Relaxed structures: PtS

In PtS, one Pt atom in 16 was replaced by Fe, Cu or Sb. All runs used one cell of 32 atoms, in which the atoms and the lattice relaxed.

Fe substituting for Pt in PtS (P42/mmc), 1 in 16, spin-polarized, relaxed in r2SCAN (VASP):
{"group": "Fmmm", "cell": {"a": 12.211, "b": 13.964, "c": 13.968}, "sites": [["Fe", "4b", 0, 0, 0.5], ["Pt", "4a", 0, 0, 0], ["Pt", "8c", 0, 0.25, 0.25], ["Pt", "8h", 0, 0.2498, 0], ["Pt", "8i", 0, 0, 0.2508], ["Pt", "32p", 0.2498, 0.1249, 0.3757], ["S", "16n", 0.1233, 0, 0.3769], ["S", "16n", 0.1251, 0, 0.1252], ["S", "32p", 0.1251, 0.2499, 0.1251]]}

Fe substituting for Pt in PtS (P42/mmc), 1 in 16, spin-polarized, relaxed in PBEsol (VASP):
{"group": "Fmmm", "cell": {"a": 12.121, "b": 13.861, "c": 13.868}, "sites": [["Fe", "4b", 0, 0, 0.5], ["Pt", "4a", 0, 0, 0], ["Pt", "8c", 0, 0.25, 0.25], ["Pt", "8h", 0, 0.2495, 0], ["Pt", "8i", 0, 0, 0.2512], ["Pt", "32p", 0.2494, 0.1247, 0.3762], ["S", "16n", 0.1221, 0, 0.3781], ["S", "16n", 0.1252, 0, 0.1253], ["S", "32p", 0.1252, 0.2497, 0.1251]]}

Sb substituting for Pt in PtS (P42/mmc), 1 in 16, relaxed in r2SCAN (VASP):
{"group": "Fmm2", "cell": {"a": 12.343, "b": 14.094, "c": 14.078}, "sites": [["Pt", "4a", 0, 0, 0.3698], ["Pt", "4a", 0, 0, 0.6236], ["Pt", "4a", 0, 0, 0.8726], ["Pt", "8c", 0, 0.2488, 0.6214], ["Pt", "8c", 0, 0.2492, 0.8759], ["Pt", "16e", 0.2475, 0.1313, 0.7489], ["Pt", "16e", 0.2485, 0.127, 0.4976], ["S", "16e", 0.124, 0.125, 0.6229], ["S", "16e", 0.1245, 0.1252, 0.8742], ["S", "16e", 0.126, 0.1271, 0.3737], ["S", "16e", 0.1313, 0.1345, 0.1228], ["Sb", "4a", 0, 0, 0.1764]]}

Sb substituting for Pt in PtS (P42/mmc), 1 in 16, relaxed in PBEsol (VASP):
{"group": "Fmm2", "cell": {"a": 12.256, "b": 13.977, "c": 13.998}, "sites": [["Pt", "4a", 0, 0, 0.1246], ["Pt", "4a", 0, 0, 0.3812], ["Pt", "4a", 0, 0, 0.8807], ["Pt", "8c", 0, 0.2489, 0.1314], ["Pt", "8c", 0, 0.2493, 0.872], ["Pt", "16e", 0.2477, 0.1342, 0.0014], ["Pt", "16e", 0.2485, 0.1254, 0.2528], ["S", "16e", 0.1243, 0.1251, 0.1274], ["S", "16e", 0.1247, 0.1253, 0.8763], ["S", "16e", 0.1261, 0.1272, 0.3765], ["S", "16e", 0.1317, 0.1348, 0.6277], ["Sb", "4a", 0, 0, 0.5728]]}
